Relaxed structures: Zr3NbO

In Zr3NbO, one O atom in 7 was replaced by N or F. All runs used one cell of 35 atoms, in which the atoms and the lattice relaxed.

Zr3NbO (R-3m), relaxed in r2SCAN:
{"group": "R-3m", "cell": {"a": 6.345, "c": 7.773}, "sites": [["Nb", "3a", 0, 0, 0], ["O", "3b", 0, 0, 0.5], ["Zr", "9e", 0, 0.5, 0]]}

Zr3NbO (R-3m), relaxed in PBEsol:
{"group": "R-3m", "cell": {"a": 6.278, "c": 7.687}, "sites": [["Nb", "3a", 0, 0, 0], ["O", "3b", 0, 0, 0.5], ["Zr", "9e", 0, 0.5, 0]]}

Zr3NbO (started in R-3m), relaxed in r2SCAN+D3(BJ)-ATM:
{"group": "Pm-3m", "cell": {"a": 4.474}, "sites": [["Nb", "1a", 0, 0, 0], ["O", "1b", 0.5, 0.5, 0.5], ["Zr", "3c", 0, 0.5, 0.5]]}

Zr3NbO (R-3m), relaxed in HSE06:
{"group": "R-3m", "cell": {"a": 6.325, "c": 7.75}, "sites": [["Nb", "3a", 0, 0, 0], ["O", "3b", 0, 0, 0.5], ["Zr", "9e", 0, 0.5, 0]]}

N substituting for O in Zr3NbO (R-3m), 1 in 7, relaxed in r2SCAN:
{"group": "R-3", "cell": {"a": 16.794, "c": 7.774}, "sites": [["N", "3b", 0, 0, 0.5], ["Nb", "3a", 0, 0, 0], ["Nb", "18f", 0.048, 0.2398, 0.6681], ["O", "18f", 0.0479, 0.2382, 0.1667], ["Zr", "9e", 0, 0.5, 0], ["Zr", "18f", 0.0238, 0.1181, 0.335], ["Zr", "18f", 0.0243, 0.619, 0.3332], ["Zr", "18f", 0.0709, 0.8572, 0.0002]]}

N substituting for O in Zr3NbO (R-3m), 1 in 7, relaxed in PBEsol:
{"group": "R-3", "cell": {"a": 16.618, "c": 7.69}, "sites": [["N", "3b", 0, 0, 0.5], ["Nb", "3a", 0, 0, 0], ["Nb", "18f", 0.048, 0.2398, 0.668], ["O", "18f", 0.0479, 0.2383, 0.1664], ["Zr", "9e", 0, 0.5, 0], ["Zr", "18f", 0.0238, 0.1182, 0.3349], ["Zr", "18f", 0.0243, 0.619, 0.3333], ["Zr", "18f", 0.0709, 0.8572, 0.0002]]}

N substituting for O in Zr3NbO (R-3m), 1 in 7, relaxed in r2SCAN+D3(BJ)-ATM:
{"group": "R-3", "cell": {"a": 16.746, "c": 7.751}, "sites": [["N", "3b", 0, 0, 0.5], ["Nb", "3a", 0, 0, 0], ["Nb", "18f", 0.048, 0.2398, 0.6681], ["O", "18f", 0.0479, 0.2382, 0.1667], ["Zr", "9e", 0, 0.5, 0], ["Zr", "18f", 0.0238, 0.1181, 0.335], ["Zr", "18f", 0.0243, 0.619, 0.3332], ["Zr", "18f", 0.071, 0.8572, 0.0002]]}

N substituting for O in Zr3NbO (R-3m), 1 in 7, relaxed in HSE06:
{"group": "R-3", "cell": {"a": 16.741, "c": 7.751}, "sites": [["N", "3b", 0, 0, 0.5], ["Nb", "3a", 0, 0, 0], ["Nb", "18f", 0.048, 0.2398, 0.6681], ["O", "18f", 0.0479, 0.2381, 0.1668], ["Zr", "9e", 0, 0.5, 0], ["Zr", "18f", 0.0237, 0.118, 0.335], ["Zr", "18f", 0.0242, 0.619, 0.3333], ["Zr", "18f", 0.071, 0.8572, 0.0002]]}

F substituting for O in Zr3NbO (R-3m), 1 in 7, relaxed in r2SCAN:
{"group": "R-3", "cell": {"a": 16.82, "c": 7.79}, "sites": [["F", "3b", 0, 0, 0.5], ["Nb", "3a", 0, 0, 0], ["Nb", "18f", 0.047, 0.2353, 0.664], ["O", "18f", 0.0475, 0.2389, 0.165], ["Zr", "9e", 0, 0.5, 0], ["Zr", "18f", 0.0228, 0.6195, 0.3351], ["Zr", "18f", 0.0234, 0.1217, 0.3284], ["Zr", "18f", 0.0725, 0.8567, 0.9998]]}

F substituting for O in Zr3NbO (R-3m), 1 in 7, relaxed in PBEsol:
{"group": "R-3", "cell": {"a": 16.642, "c": 7.701}, "sites": [["F", "3b", 0, 0, 0.5], ["Nb", "3a", 0, 0, 0], ["Nb", "18f", 0.0467, 0.2351, 0.6633], ["O", "18f", 0.0474, 0.2388, 0.1652], ["Zr", "9e", 0, 0.5, 0], ["Zr", "18f", 0.0222, 0.1214, 0.3285], ["Zr", "18f", 0.0223, 0.619, 0.3366], ["Zr", "18f", 0.0722, 0.8567, 0.0008]]}

F substituting for O in Zr3NbO (R-3m), 1 in 7, relaxed in r2SCAN+D3(BJ)-ATM:
{"group": "R-3", "cell": {"a": 16.771, "c": 7.766}, "sites": [["F", "3b", 0, 0, 0.5], ["Nb", "3a", 0, 0, 0], ["Nb", "18f", 0.047, 0.2354, 0.664], ["O", "18f", 0.0475, 0.2389, 0.1651], ["Zr", "9e", 0, 0.5, 0], ["Zr", "18f", 0.0228, 0.6194, 0.3353], ["Zr", "18f", 0.0233, 0.1216, 0.3285], ["Zr", "18f", 0.0724, 0.8567, 0.9999]]}

F substituting for O in Zr3NbO (R-3m), 1 in 7, relaxed in HSE06:
{"group": "R-3", "cell": {"a": 16.77, "c": 7.768}, "sites": [["F", "3b", 0, 0, 0.5], ["Nb", "3a", 0, 0, 0], ["Nb", "18f", 0.047, 0.2354, 0.6641], ["O", "18f", 0.0475, 0.2389, 0.1649], ["Zr", "9e", 0, 0.5, 0], ["Zr", "18f", 0.023, 0.6194, 0.3348], ["Zr", "18f", 0.0236, 0.122, 0.3284], ["Zr", "18f", 0.0724, 0.8567, 0.9999]]}
